Relaxed structures: HfTa2TiSe8

In a sheet of HfTa2TiSe8, one Se atom in 32 (site 1 of 8) was replaced by P, Br or I. All runs used one cell of 48 atoms, in which the atoms and the in-plane lattice relaxed.

A sheet of HfTa2TiSe8, relaxed in r2SCAN:
48
Lattice="14.3291 0 0 -7.1645 12.4542 0 0 0 16.3524" pbc="T T F"
Se 1.791 1.123 6.587
Se 5.373 1.123 6.587
Se 8.956 1.123 6.587
Se 12.538 1.123 6.587
Se 0 4.195 6.562
Se 3.582 4.195 6.562
Se 7.165 4.195 6.562
Se 10.747 4.195 6.562
Se -1.791 7.244 6.603
Se 1.791 7.244 6.603
Se 5.373 7.244 6.603
Se 8.956 7.244 6.603
Se -3.582 10.279 6.635
Se 0 10.279 6.635
Se 3.582 10.279 6.635
Se 7.165 10.279 6.635
Ta -1.791 3.217 8.173
Ta 1.791 3.217 8.173
Ta 5.373 3.217 8.173
Ta 8.956 3.217 8.173
Ta -3.582 6.237 8.191
Ta 0 6.237 8.191
Ta 3.582 6.237 8.191
Ta 7.165 6.237 8.191
Ti -1.791 9.255 8.178
Ti 1.791 9.255 8.178
Ti 5.373 9.255 8.178
Ti 8.956 9.255 8.178
Hf -3.582 12.415 8.172
Hf 0 12.415 8.172
Hf 3.582 12.415 8.172
Hf 7.165 12.415 8.172
Se 0 2.157 9.742
Se 3.582 2.157 9.742
Se 7.165 2.157 9.742
Se 10.747 2.157 9.742
Se -3.582 8.281 9.744
Se 0 8.281 9.744
Se 3.582 8.281 9.744
Se 7.165 8.281 9.744
Se -1.791 5.214 9.801
Se 1.791 5.214 9.801
Se 5.373 5.214 9.801
Se 8.956 5.214 9.801
Se -5.373 11.335 9.763
Se -1.791 11.335 9.763
Se 1.791 11.335 9.763
Se 5.373 11.335 9.763

A sheet of HfTa2TiSe8, relaxed in PBEsol:
48
Lattice="14.0182 0 0 -7.0091 12.1758 0 0 0 16.3524" pbc="T T F"
Se 0 4.097 6.531
Se 3.505 4.097 6.531
Se 7.009 4.097 6.531
Se 10.514 4.097 6.531
Se 1.752 1.1 6.556
Se 5.257 1.1 6.556
Se 8.761 1.1 6.556
Se 12.266 1.1 6.556
Se -1.752 7.086 6.576
Se 1.752 7.086 6.576
Se 5.257 7.086 6.576
Se 8.761 7.086 6.576
Se -3.505 10.046 6.611
Se 0 10.046 6.611
Se 3.505 10.046 6.611
Se 7.009 10.046 6.611
Ta -1.752 3.155 8.177
Ta 1.752 3.155 8.177
Ta 5.257 3.155 8.177
Ta 8.761 3.155 8.177
Ta 0 6.08 8.192
Ta 3.505 6.08 8.192
Ta 7.009 6.08 8.192
Ta 10.514 6.08 8.192
Ti -1.752 9.035 8.177
Ti 1.752 9.035 8.177
Ti 5.257 9.035 8.177
Ti 8.761 9.035 8.177
Hf -3.505 12.149 8.171
Hf 0 12.149 8.171
Hf 3.505 12.149 8.171
Hf 7.009 12.149 8.171
Se 0 2.105 9.774
Se 3.505 2.105 9.774
Se 7.009 2.105 9.774
Se 10.514 2.105 9.774
Se -1.752 5.108 9.838
Se 1.752 5.108 9.838
Se 5.257 5.108 9.838
Se 8.761 5.108 9.838
Se -3.505 8.111 9.763
Se 0 8.111 9.763
Se 3.505 8.111 9.763
Se 7.009 8.111 9.763
Se -5.257 11.072 9.786
Se -1.752 11.072 9.786
Se 1.752 11.072 9.786
Se 5.257 11.072 9.786

P substituting for Se (site 1 of 8) in a sheet of HfTa2TiSe8, 1 in 32, relaxed in r2SCAN:
48
Lattice="14.3839 0 0 -7.1919 12.4681 0 0 0 16.3524" pbc="T T F"
Se 7.218 4.19 6.443
Se 10.762 4.19 6.443
Se 1.798 1.112 6.602
Se 5.405 1.135 6.614
Se 12.575 1.135 6.614
Se 8.99 1.16 6.599
Se -0.035 4.175 6.645
Se 3.631 4.175 6.645
Se -1.852 7.23 6.646
Se 5.448 7.23 6.646
Se 8.99 7.261 6.598
Se -0.009 10.29 6.626
Se 3.605 10.29 6.626
P 1.798 7.261 6.689
Se -3.609 10.287 6.655
Se 7.205 10.287 6.655
Ta 0.069 6.345 8.078
Ta 3.527 6.345 8.078
Ti 1.798 9.333 8.122
Hf 0.024 12.463 8.129
Hf 3.572 12.463 8.129
Ta 1.798 3.131 8.197
Ta 5.64 3.259 8.203
Ta 12.339 3.259 8.203
Ta 8.99 3.424 8.192
Ta 7.369 6.072 8.215
Ta 10.61 6.072 8.215
Ti 8.99 9.194 8.234
Ti -1.861 9.259 8.17
Ti 5.457 9.259 8.17
Hf -3.578 12.417 8.21
Hf 7.174 12.417 8.21
Se -0.035 2.182 9.714
Se 3.631 2.182 9.714
Se -1.791 5.241 9.745
Se 1.798 5.23 9.729
Se 5.387 5.241 9.745
Se -3.605 8.256 9.737
Se -0.017 8.297 9.705
Se 3.613 8.297 9.705
Se 7.201 8.256 9.737
Se -1.777 11.344 9.749
Se 1.798 11.32 9.742
Se 5.373 11.344 9.749
Se 7.241 2.141 9.779
Se 10.739 2.141 9.779
Se -5.394 11.345 9.77
Se 8.99 5.232 10.011

P substituting for Se (site 1 of 8) in a sheet of HfTa2TiSe8, 1 in 32, relaxed in PBEsol:
48
Lattice="14.0352 0 0 -7.0176 12.1765 0 0 0 16.3524" pbc="T T F"
Se 8.772 1.106 6.549
Se 7.049 4.109 6.466
Se 10.495 4.109 6.466
Se 8.772 7.087 6.543
Se 1.754 1.094 6.561
Se 5.281 1.102 6.572
Se 12.263 1.102 6.572
Se -0.029 4.089 6.601
Se 3.537 4.089 6.601
Se -1.777 7.088 6.586
Se 5.285 7.088 6.586
Se -3.516 10.043 6.608
Se -0.001 10.042 6.604
Se 3.509 10.042 6.604
Se 7.025 10.043 6.608
P 1.754 7.099 6.706
Ta 0.05 6.163 8.141
Ta 3.459 6.163 8.141
Ta 1.754 3.09 8.195
Ta 5.439 3.169 8.188
Ta 8.772 3.188 8.168
Ta 12.105 3.169 8.188
Ta 7.095 6.037 8.19
Ta 10.449 6.037 8.19
Ti -1.789 9.043 8.17
Ti 5.298 9.043 8.17
Ti 8.772 8.987 8.186
Ti 1.754 9.069 8.157
Hf -3.498 12.132 8.185
Hf 7.007 12.132 8.185
Hf 0.013 12.15 8.158
Hf 3.496 12.15 8.158
Se -0.031 2.114 9.747
Se 3.54 2.114 9.747
Se 7.049 2.077 9.809
Se 10.495 2.077 9.809
Se -1.748 5.123 9.802
Se 1.754 5.104 9.805
Se 5.257 5.123 9.802
Se -3.512 8.097 9.762
Se -0.019 8.124 9.764
Se 3.528 8.124 9.764
Se 7.021 8.097 9.762
Se -5.263 11.062 9.785
Se -1.749 11.072 9.785
Se 1.754 11.051 9.792
Se 5.258 11.072 9.785
Se 8.772 5.1 9.884

Br substituting for Se (site 1 of 8) in a sheet of HfTa2TiSe8, 1 in 32, relaxed in r2SCAN:
48
Lattice="14.3615 0 0 -7.1808 12.4652 0 0 0 16.3524" pbc="T T F"
Se 7.211 4.175 6.518
Se 10.741 4.175 6.518
Se 1.795 1.114 6.575
Se 5.376 1.142 6.568
Se 12.575 1.142 6.568
Se 8.976 1.163 6.583
Se 0.002 4.151 6.553
Se 3.589 4.151 6.553
Se -1.861 7.247 6.598
Se 5.451 7.247 6.598
Se 8.976 7.237 6.554
Se -3.583 10.269 6.626
Se 7.174 10.269 6.626
Br 1.795 7.202 6.717
Se 0.017 10.318 6.676
Se 3.573 10.318 6.676
Hf -3.588 12.395 8.141
Hf 7.178 12.395 8.141
Hf 7.151 0.106 8.151
Hf 10.801 0.106 8.151
Ta 1.795 3.146 8.225
Ta -1.873 3.321 8.164
Ta 5.463 3.321 8.164
Ta 8.976 3.31 8.213
Ta -0.344 6.057 8.194
Ta 3.935 6.057 8.194
Ta 7.312 6.153 8.201
Ta 10.64 6.153 8.201
Ti 8.976 9.207 8.181
Ti -1.799 9.271 8.207
Ti 5.39 9.271 8.207
Ti 1.795 9.509 8.239
Se 1.795 5.259 9.626
Se -0.013 8.234 9.644
Se 3.603 8.234 9.644
Se -0.018 2.155 9.711
Se 3.609 2.155 9.711
Se -3.607 8.28 9.729
Se 7.197 8.28 9.729
Se -5.386 11.339 9.735
Se -1.791 11.364 9.74
Se 5.382 11.364 9.74
Se 7.198 2.182 9.78
Se 10.754 2.182 9.78
Se 1.795 11.405 9.772
Se -1.917 5.202 9.927
Se 5.508 5.202 9.927
Se 8.976 5.226 9.932

Br substituting for Se (site 1 of 8) in a sheet of HfTa2TiSe8, 1 in 32, relaxed in PBEsol:
48
Lattice="14.0382 0 0 -7.0191 12.211 0 0 0 16.3524" pbc="T T F"
Se 5.247 1.115 6.532
Se 8.774 1.13 6.532
Se 12.3 1.115 6.532
Se -0.018 4.078 6.549
Se 3.527 4.078 6.549
Se 7.048 4.089 6.486
Se 10.5 4.089 6.486
Se 8.774 7.097 6.528
Se 1.755 1.092 6.56
Se -1.821 7.103 6.566
Se 5.33 7.103 6.566
Se -3.512 10.067 6.609
Se -0.001 10.114 6.631
Se 3.51 10.114 6.631
Se 7.022 10.067 6.609
Br 1.755 7.068 6.724
Hf 7.004 0.098 8.149
Hf 10.544 0.098 8.149
Ta 1.755 3.112 8.212
Ta 5.375 3.186 8.169
Ta 8.774 3.213 8.192
Ta 12.173 3.186 8.169
Ta -0.32 5.97 8.215
Ta 3.83 5.97 8.215
Ta 7.141 6.029 8.196
Ta 10.407 6.029 8.196
Ti 8.774 9.029 8.18
Ti -1.783 9.074 8.192
Ti 5.292 9.074 8.192
Ti 1.755 9.32 8.197
Hf -3.506 12.167 8.169
Hf 7.015 12.167 8.169
Se -0.025 2.107 9.749
Se 3.535 2.107 9.749
Se 1.755 5.175 9.676
Se -0.001 8.096 9.668
Se 3.511 8.096 9.668
Se 7.045 2.121 9.823
Se 10.503 2.121 9.823
Se -3.526 8.115 9.755
Se 7.036 8.115 9.755
Se -5.264 11.09 9.774
Se -1.74 11.114 9.766
Se 5.25 11.114 9.766
Se 1.755 11.172 9.788
Se -1.87 5.083 9.931
Se 5.38 5.083 9.931
Se 8.774 5.113 9.942

I substituting for Se (site 1 of 8) in a sheet of HfTa2TiSe8, 1 in 32, relaxed in r2SCAN:
48
Lattice="14.3968 0 0 -7.1984 12.4983 0 0 0 16.3524" pbc="T T F"
I 1.8 7.228 6.442
Se 7.245 4.178 6.527
Se 10.751 4.178 6.527
Se 1.8 1.105 6.593
Se 5.392 1.142 6.598
Se 12.604 1.142 6.598
Se 8.998 1.167 6.616
Se -0.019 4.116 6.551
Se 3.618 4.116 6.551
Se -1.906 7.271 6.587
Se 5.505 7.271 6.587
Se 8.998 7.252 6.573
Se -3.6 10.302 6.639
Se 7.199 10.302 6.639
Se 0 10.382 6.687
Se 3.599 10.382 6.687
Ta -0.38 6.053 8.145
Ta 3.979 6.053 8.145
Hf 7.167 0.124 8.183
Hf 10.829 0.124 8.183
Ta 1.8 3.123 8.245
Ta -1.897 3.344 8.174
Ta 5.496 3.344 8.174
Ta 8.998 3.324 8.24
Ta 7.33 6.158 8.212
Ta 10.666 6.158 8.212
Ti 8.998 9.217 8.2
Ti -1.803 9.306 8.208
Ti 5.403 9.306 8.208
Ti 1.8 9.569 8.232
Hf -3.596 12.417 8.162
Hf 7.195 12.417 8.162
Se 1.8 5.293 9.551
Se -0.002 8.243 9.592
Se 3.601 8.243 9.592
Se -0.018 2.167 9.721
Se 3.617 2.167 9.721
Se -3.609 8.298 9.731
Se 7.208 8.298 9.731
Se 7.215 2.2 9.807
Se 10.781 2.2 9.807
Se -5.399 11.364 9.751
Se -1.798 11.388 9.757
Se 1.8 11.442 9.79
Se 5.397 11.388 9.757
Se -1.917 5.223 9.934
Se 5.516 5.223 9.934
Se 8.998 5.246 9.948

I substituting for Se (site 1 of 8) in a sheet of HfTa2TiSe8, 1 in 32, relaxed in PBEsol:
48
Lattice="14.0689 0 0 -7.0345 12.2382 0 0 0 16.3524" pbc="T T F"
Se -0.034 4.045 6.54
Se 3.552 4.045 6.54
Se 7.074 4.09 6.507
Se 10.512 4.09 6.507
I 1.759 7.093 6.466
Se 8.793 7.113 6.544
Se 1.759 1.079 6.572
Se 5.259 1.111 6.557
Se 8.793 1.133 6.564
Se 12.327 1.111 6.557
Se -1.863 7.124 6.555
Se 5.38 7.124 6.555
Se -3.53 10.098 6.62
Se 7.047 10.098 6.62
Se -0.018 10.171 6.64
Se 3.536 10.171 6.64
Hf 7.016 0.115 8.181
Hf 10.57 0.115 8.181
Ta 1.759 3.087 8.214
Ta 5.391 3.194 8.184
Ta 8.793 3.224 8.221
Ta 12.195 3.194 8.184
Ta -0.354 5.961 8.17
Ta 3.871 5.961 8.17
Ta 7.16 6.042 8.209
Ta 10.426 6.042 8.209
Ti 8.793 9.047 8.196
Ti -1.788 9.102 8.191
Ti 5.305 9.102 8.191
Ti 1.759 9.381 8.191
Hf -3.511 12.186 8.191
Hf 7.029 12.186 8.191
Se 1.759 5.207 9.599
Se 0.008 8.1 9.616
Se 3.509 8.1 9.616
Se -0.021 2.118 9.759
Se 3.538 2.118 9.759
Se 7.059 2.136 9.849
Se 10.527 2.136 9.849
Se -3.528 8.132 9.759
Se 7.045 8.132 9.759
Se -5.276 11.109 9.791
Se -1.746 11.132 9.781
Se 5.263 11.132 9.781
Se 1.759 11.206 9.807
Se -1.873 5.097 9.935
Se 5.39 5.097 9.935
Se 8.793 5.128 9.96
